Relaxed structures: Ni2GeO4

In Ni2GeO4, one Ge atom in 8 was replaced by P or Mn. All runs used one cell of 56 atoms, in which the atoms and the lattice relaxed.

P substituting for Ge in Ni2GeO4 (Fd-3m), 1 in 8, spin-polarized, relaxed in r2SCAN:
{"group": "P-43m", "cell": {"a": 8.211}, "sites": [["Ge", "3c", 0, 0.5, 0.5], ["Ge", "4e", 0.2497, 0.2497, 0.2497], ["Ni", "4e", 0.3749, 0.3749, 0.6251], ["Ni", "12i", 0.1246, 0.1246, 0.6251], ["O", "4e", 0.1097, 0.1097, 0.8903], ["O", "4e", 0.3749, 0.3749, 0.3749], ["O", "12i", 0.1243, 0.1243, 0.3752], ["O", "12i", 0.1245, 0.3739, 0.6261], ["P", "1a", 0, 0, 0]]}

P substituting for Ge in Ni2GeO4 (Fd-3m), 1 in 8, spin-polarized, relaxed in PBEsol:
{"group": "P-43m", "cell": {"a": 8.187}, "sites": [["Ge", "3c", 0, 0.5, 0.5], ["Ge", "4e", 0.2497, 0.2497, 0.2497], ["Ni", "4e", 0.3749, 0.3749, 0.6251], ["Ni", "12i", 0.1249, 0.1249, 0.6252], ["O", "4e", 0.1105, 0.1105, 0.8895], ["O", "4e", 0.3764, 0.3764, 0.3764], ["O", "12i", 0.1229, 0.1229, 0.3769], ["O", "12i", 0.126, 0.3724, 0.6276], ["P", "1a", 0, 0, 0]]}

P substituting for Ge in Ni2GeO4 (Fd-3m), 1 in 8, spin-polarized, relaxed in HSE06:
{"group": "P-43m", "cell": {"a": 8.223}, "sites": [["Ge", "3c", 0, 0.5, 0.5], ["Ge", "4e", 0.2497, 0.2497, 0.2497], ["Ni", "4e", 0.3749, 0.3749, 0.6251], ["Ni", "12i", 0.1245, 0.1245, 0.6245], ["O", "4e", 0.1093, 0.1093, 0.8907], ["O", "4e", 0.3744, 0.3744, 0.3744], ["O", "12i", 0.1239, 0.3741, 0.6259], ["O", "12i", 0.1247, 0.1247, 0.3745], ["P", "1a", 0, 0, 0]]}

Mn substituting for Ge in Ni2GeO4 (Fd-3m), 1 in 8, spin-polarized, relaxed in r2SCAN:
{"group": "P-43m", "cell": {"a": 8.223}, "sites": [["Ge", "3c", 0, 0.5, 0.5], ["Ge", "4e", 0.2494, 0.2494, 0.2494], ["Mn", "1a", 0, 0, 0], ["Ni", "4e", 0.3753, 0.3753, 0.6247], ["Ni", "12i", 0.1257, 0.1257, 0.6253], ["O", "4e", 0.1306, 0.1306, 0.8694], ["O", "4e", 0.3747, 0.3747, 0.3747], ["O", "12i", 0.1246, 0.1246, 0.3754], ["O", "12i", 0.1256, 0.3754, 0.6246]]}

Mn substituting for Ge in Ni2GeO4 (Fd-3m), 1 in 8, spin-polarized, relaxed in PBEsol:
{"group": "P-43m", "cell": {"a": 8.197}, "sites": [["Ge", "3c", 0, 0.5, 0.5], ["Ge", "4e", 0.2492, 0.2492, 0.2492], ["Mn", "1a", 0, 0, 0], ["Ni", "4e", 0.3754, 0.3754, 0.6246], ["Ni", "12i", 0.1256, 0.1256, 0.6261], ["O", "4e", 0.1317, 0.1317, 0.8683], ["O", "4e", 0.3761, 0.3761, 0.3761], ["O", "12i", 0.1231, 0.1231, 0.3773], ["O", "12i", 0.1272, 0.3739, 0.6261]]}
